Relaxed structures: FeCo3

In FeCo3, every Fe atom was replaced by Mn or Ag. Each began in the structure of FeCo3, and the atoms and the lattice relaxed within its symmetry.

FeCo3 (Pmmm), spin-polarized, relaxed in PBEsol (VASP):
{"group": "Pmmm", "cell": {"a": 2.468, "b": 3.475, "c": 4.935}, "sites": [["Co", "1c", 0, 0, 0.5], ["Co", "2t", 0.5, 0.5, 0.2545], ["Fe", "1a", 0, 0, 0]]}

AgCo3 (Pmmm), held on the lattice of FeCo3, spin-polarized, relaxed in PBEsol (VASP):
{"group": "Pmmm", "cell": {"a": 2.468, "b": 3.475, "c": 4.936}, "sites": [["Ag", "1a", 0, 0, 0], ["Co", "1c", 0, 0, 0.5], ["Co", "2t", 0.5, 0.5, 0.2758]]}
